Relaxed structures: Sc6ReO12

Films of Sc6ReO12 were cut with (11-20) or (10-11) faces. Each has the bulk's composition, and bare surfaces. The in-plane lattice was held at the bulk's, and all atoms relaxed.

Sc6ReO12 (R-3), spin-polarized, relaxed in HSE06:
{"group": "R-3", "cell": {"a": 9.241, "c": 8.687}, "sites": [["O", "18f", 0.0226, 0.8384, 0.882], ["O", "18f", 0.0241, 0.8068, 0.3948], ["Re", "3a", 0, 0, 0], ["Sc", "18f", 0.0324, 0.7841, 0.6401]]}

Sc6ReO12 (R-3), spin-polarized, relaxed in PBEsol:
{"group": "R-3", "cell": {"a": 9.206, "c": 8.667}, "sites": [["O", "18f", 0.0245, 0.8382, 0.8809], ["O", "18f", 0.0248, 0.8078, 0.3946], ["Re", "3a", 0, 0, 0], ["Sc", "18f", 0.0329, 0.7835, 0.6392]]}

Sc6ReO12 (R-3), spin-polarized, relaxed in r2SCAN:
{"group": "R-3", "cell": {"a": 9.25, "c": 8.698}, "sites": [["O", "18f", 0.0243, 0.8384, 0.8818], ["O", "18f", 0.0245, 0.8075, 0.3945], ["Re", "3a", 0, 0, 0], ["Sc", "18f", 0.033, 0.784, 0.6401]]}

The (11-20) surface of Sc6ReO12 (R-3), 9.2 Å film, spin-polarized, relaxed in HSE06:
38
Lattice="6.0705 -0.0035 0 -1.9222 7.6362 0 0 0 21.8937" pbc="T T F"
Sc 3.703 0.855 6.824
O 0.976 6.69 6.756
O 4.679 2.684 7.233
O 2.006 1.437 7.484
O 4.383 5.338 7.548
Sc -0.866 7.247 7.616
O 5.119 0.009 7.833
Sc 2.311 5.585 7.954
O 0.762 4.204 8.09
Re 5.101 3.831 8.498
O 3.169 3.743 9.186
O 1.068 0.035 9.52
Sc 1.862 2.104 9.451
O -0.254 2.38 9.701
O 2.07 6.204 9.803
Sc 5.184 0.365 10.189
O -0.801 4.827 10.165
O 3.281 0.936 10.503
Sc 0.247 6.699 10.885
Sc 2.94 4.752 11.009
O 1.829 2.878 11.391
Sc -0.075 3.45 11.704
O 3.988 6.624 11.729
O 1.117 5.246 12.091
O 5.363 1.435 12.193
Sc 3.248 1.71 12.442
O 4.041 3.78 12.374
O 1.94 0.072 12.708
Re -1.913 7.619 13.395
O 2.425 7.247 13.803
Sc 0.876 5.866 13.939
O -0.01 3.806 14.061
Sc 4.054 4.204 14.278
O -1.195 6.113 14.346
O 3.103 2.378 14.41
O 0.43 1.131 14.661
Sc 1.407 2.96 15.069
O 2.212 4.761 15.138

The (11-20) surface of Sc6ReO12 (R-3), 9.2 Å film, spin-polarized, relaxed in PBEsol:
38
Lattice="6.0495 0.0001 0 -1.9109 7.6146 0 0 0 21.8937" pbc="T T F"
Sc 3.685 0.855 6.823
O 0.971 6.667 6.766
O 4.671 2.67 7.211
O 1.993 1.447 7.486
O 4.372 5.334 7.548
Sc -0.863 7.234 7.624
O 5.087 0.024 7.873
Sc 2.311 5.582 7.961
O 0.779 4.198 8.111
Re 5.086 3.816 8.504
O 3.165 3.727 9.188
O 1.07 0.039 9.518
Sc 1.852 2.096 9.457
O -0.259 2.363 9.706
O 2.054 6.189 9.807
Sc 5.163 0.354 10.188
O -0.796 4.823 10.186
O 3.265 0.934 10.506
Sc 0.243 6.679 10.893
Sc 2.94 4.743 11.001
O 1.829 2.874 11.388
Sc -0.069 3.454 11.705
O 3.979 6.599 11.708
O 1.129 5.233 12.087
O 5.353 1.444 12.187
Sc 3.242 1.712 12.436
O 4.024 3.768 12.376
O 1.929 0.08 12.706
Re -1.903 7.606 13.39
O 2.404 7.225 13.783
Sc 0.872 5.84 13.932
O 0.007 3.783 14.021
Sc 4.046 4.188 14.27
O -1.189 6.088 14.345
O 3.101 2.361 14.408
O 0.423 1.138 14.683
Sc 1.409 2.952 15.071
O 2.212 4.755 15.127

The (11-20) surface of Sc6ReO12 (R-3), 9.2 Å film, spin-polarized, relaxed in r2SCAN:
38
Lattice="6.077 -0.0029 0 -1.9233 7.6452 0 0 0 21.8937" pbc="T T F"
Sc 3.707 0.855 6.81
O 0.976 6.689 6.757
O 4.687 2.684 7.213
O 2.007 1.447 7.472
O 4.396 5.347 7.544
Sc -0.868 7.259 7.61
O 5.117 0.019 7.85
Sc 2.317 5.586 7.951
O 0.786 4.186 8.101
Re 5.112 3.828 8.498
O 3.18 3.744 9.187
Sc 1.86 2.113 9.445
O 1.073 0.035 9.514
O -0.261 2.373 9.701
O 2.063 6.207 9.798
Sc 5.185 0.358 10.178
O -0.793 4.839 10.172
O 3.285 0.939 10.501
Sc 0.245 6.705 10.884
Sc 2.947 4.76 11.009
O 1.831 2.881 11.393
Sc -0.07 3.461 11.716
O 3.985 6.626 11.722
O 1.129 5.258 12.096
O 5.376 1.447 12.193
Sc 3.255 1.706 12.448
O 4.042 3.784 12.38
O 1.935 0.076 12.707
Re -1.92 7.637 13.396
O 2.406 7.279 13.793
Sc 0.875 5.879 13.943
O -0.002 3.801 14.044
Sc 4.06 4.206 14.284
O -1.204 6.118 14.35
O 3.108 2.372 14.421
O 0.428 1.136 14.681
Sc 1.409 2.965 15.083
O 2.216 4.776 15.137

The (10-11) surface of Sc6ReO12 (R-3), 11.7 Å film, spin-polarized, relaxed in HSE06:
38
Lattice="6.0705 -0.0023 0 -0.9611 5.994 0 0 0 23.789" pbc="T T F"
O 0.848 4.286 6.566
O 3.377 5.816 6.567
Sc 5.244 5.072 6.91
O 0.434 1.19 7.191
Sc 4.46 1.557 7.474
O 4.068 3.506 7.695
Sc 2.265 4.658 7.782
O 2.816 0.783 8.494
Re 1.047 1.2 8.985
O -0.426 5.38 8.953
O 1.259 2.969 9.174
O 5.166 1.595 9.435
Sc 4.723 3.684 9.847
O 3.006 4.766 9.923
Sc 3.779 0.615 10.835
O 1.653 0.936 10.794
Sc 1.882 3.526 11.271
O 3.718 2.668 11.415
O -0.133 4.077 11.423
O 5.228 0.701 12.374
O 2.047 5.289 12.366
Sc 0.032 5.84 12.518
O 1.223 2.436 12.995
Sc 5.167 2.754 12.954
O 4.979 4.598 13.866
Sc 3.262 5.68 13.942
O 3.78 1.775 14.354
O 1.617 0.403 14.615
Re 1.828 2.171 14.804
O 2.34 3.985 14.836
O 0.059 2.589 15.295
Sc -0.35 4.708 16.007
O 3.917 5.857 16.094
Sc 4.485 1.813 16.315
O 2.441 2.182 16.598
Sc 2.741 4.292 16.879
O 4.608 3.548 17.222
O 1.066 5.08 17.223

The (10-11) surface of Sc6ReO12 (R-3), 11.7 Å film, spin-polarized, relaxed in PBEsol:
38
Lattice="6.0495 0.0001 0 -0.9555 5.9736 0 0 0 23.789" pbc="T T F"
O 0.862 4.256 6.578
O 3.371 5.796 6.584
Sc 5.239 5.048 6.939
O 0.457 1.186 7.193
Sc 4.47 1.551 7.498
O 4.062 3.496 7.719
Sc 2.263 4.649 7.814
O 2.843 0.789 8.534
Re 1.051 1.199 9.004
O -0.392 5.336 8.963
O 1.276 2.997 9.17
O 5.167 1.584 9.465
Sc 4.718 3.667 9.852
O 3.016 4.758 9.93
Sc 3.76 0.617 10.843
O 1.635 0.948 10.819
Sc 1.877 3.516 11.244
O 3.709 2.66 11.415
O -0.131 4.07 11.433
O 5.208 0.702 12.374
O 2.042 5.265 12.356
Sc 0.034 5.819 12.545
Sc 5.156 2.745 12.946
O 1.231 2.413 12.97
O 4.945 4.577 13.859
Sc 3.242 5.668 13.936
O 3.749 1.777 14.324
O 1.591 0.364 14.619
Re 1.816 2.163 14.785
O 2.303 3.999 14.826
O 0.024 2.573 15.255
Sc -0.352 4.687 15.975
O 3.898 5.84 16.07
Sc 4.446 1.811 16.291
O 2.41 2.175 16.596
Sc 2.722 4.288 16.85
O 4.59 3.539 17.205
O 1.05 5.079 17.21

The (10-11) surface of Sc6ReO12 (R-3), 11.7 Å film, spin-polarized, relaxed in r2SCAN:
38
Lattice="6.077 -0.0018 0 -0.9617 6.0004 0 0 0 23.789" pbc="T T F"
O 0.845 4.272 6.565
O 3.369 5.817 6.561
Sc 5.246 5.071 6.906
O 0.438 1.19 7.177
Sc 4.467 1.558 7.466
O 4.067 3.509 7.696
Sc 2.259 4.661 7.794
O 2.831 0.788 8.506
O -0.412 5.374 8.946
Re 1.048 1.205 8.985
O 1.256 2.993 9.17
O 5.172 1.591 9.437
Sc 4.736 3.684 9.843
O 3.017 4.773 9.92
Sc 3.781 0.616 10.832
O 1.651 0.949 10.803
Sc 1.884 3.526 11.261
O 3.723 2.671 11.417
O -0.134 4.087 11.424
O 5.233 0.703 12.372
O 2.051 5.289 12.365
Sc 0.033 5.85 12.528
O 1.228 2.427 12.986
Sc 5.174 2.758 12.957
O 4.976 4.602 13.869
Sc 3.258 5.69 13.946
O 3.784 1.783 14.352
O 1.623 0.383 14.619
Re 1.831 2.171 14.804
O 2.329 4.002 14.843
O 0.047 2.588 15.283
Sc -0.342 4.715 15.995
O 3.927 5.865 16.093
Sc 4.489 1.816 16.323
O 2.44 2.186 16.612
Sc 2.748 4.303 16.883
O 4.625 3.557 17.228
O 1.072 5.104 17.224
